Orthorhombic Au4LiPd2 from first principles

This crystal was built from Au4Ag3 (Immm) by replacing Ag by Li, then replacing 66.7% of the Li by Pd in an ordered pattern.

r2SCAN: meta-GGA DFT, gave the structure
HSE06: hybrid DFT, relaxed for itself
PBEsol: plane-wave DFT, relaxed for itself
PET-MAD-S 1.6: machine-learned potential, relaxed for itself

Computing times, on virtual CPUs of a shared AMD EPYC server
Method | k-points | One run
r2SCAN | 13×13×13 | 2 min on 2 CPUs
PBEsol | 13×13×13 | 2.2 min on 1 CPU
HSE06 | 11×11×11 | 58 s on 16 CPUs
PET-MAD-S 1.6 | n/a | under 1 s on 1 CPU
One run is the wall time to compute the 7-atom cell from scratch, at fixed geometry with those k-points, plus any analysis of its bands, orbitals and charges, which differs between methods.

HSE06 tends to make a metal's bands too wide and its moments too large, so a GGA is often nearer to measurement. The density of states is a broadened average over interpolated bands, and can be 20% or more from the value at the Fermi level itself.

The crystal is orthorhombic (Immm). Its primitive cell in POSCAR format:
Au4LiPd2
1.0
-2.8189 0 0
0 3.9983 0
1.4095 -1.9992 -10.0155
Li Pd Au
1 2 4
Direct
0 0 0
0.8595 0.8595 0.7191
0.1405 0.1405 0.2809
0.7122 0.7122 0.4244
0.2878 0.2878 0.5756
0.5689 0.5689 0.1379
0.4311 0.4311 0.8621

Property | r2SCAN | HSE06 | PBEsol | PET-MAD-S 1.6
Formation energy (eV/atom) | −0.248 | −0.264 | −0.225 | −0.234
Volume per atom (Å³) | 16.13 | 16.19 | 15.69 | 16.27
Bulk modulus (GPa) | 137 | n/a | 152 | 118
Density of states within 0.4 eV of E_F (states/eV per atom) | 0.32 | 0.25 | 0.36 | n/a
Shear modulus (GPa) | 33 | n/a | 39 | 29
Debye temperature from elasticity (K) | 200 | n/a | 215 | 186

It has no band gap in r2SCAN. It has none in HSE06 either.

At 0 K, PBEsol finds no imaginary vibration at the zone centre. Its r2SCAN energy of mixing from Au4Li3 and Au4Pd3 in the Immm structure is −16 meV/atom.